Relaxed structures: Ge3N4

In Ge3N4, every N atom was replaced by P, As or Sb. Each began in the structure of Ge3N4, and the atoms and the lattice relaxed within its symmetry.

Ge3N4 (P63/m), relaxed in PBE+D3(BJ) (VASP):
{"group": "P6_3/m", "cell": {"a": 8.144, "c": 3.122}, "sites": [["Ge", "6h", 0.1688, 0.4066, 0.75], ["N", "2d", "1/3", "2/3", 0.75], ["N", "6h", 0.0252, 0.3304, 0.25]]}

Ge3P4 (P63/m), unstable to distortion according to a learned potential, relaxed in LDA (CP2K):
{"group": "P6_3/m", "cell": {"a": 9.782, "c": 3.788}, "sites": [["Ge", "6h", 0.1807, 0.3955, 0.75], ["P", "2d", "1/3", "2/3", 0.75], ["P", "6h", 0.0407, 0.3985, 0.25]]}

Ge3As4 (P63/m), unstable to distortion according to a learned potential, relaxed in LDA (CP2K):
{"group": "P6_3/m", "cell": {"a": 10.159, "c": 3.989}, "sites": [["As", "2d", "1/3", "2/3", 0.75], ["As", "6h", 0.0493, 0.4096, 0.25], ["Ge", "6h", 0.183, 0.3904, 0.75]]}

Ge3Sb4 (P63/m), unstable to distortion according to a learned potential, relaxed in PBE+D3(BJ) (VASP):
{"group": "P6_3/m", "cell": {"a": 10.951, "c": 4.399}, "sites": [["Ge", "6h", 0.1826, 0.3792, 0.75], ["Sb", "2d", "1/3", "2/3", 0.75], ["Sb", "6h", 0.061, 0.4266, 0.25]]}
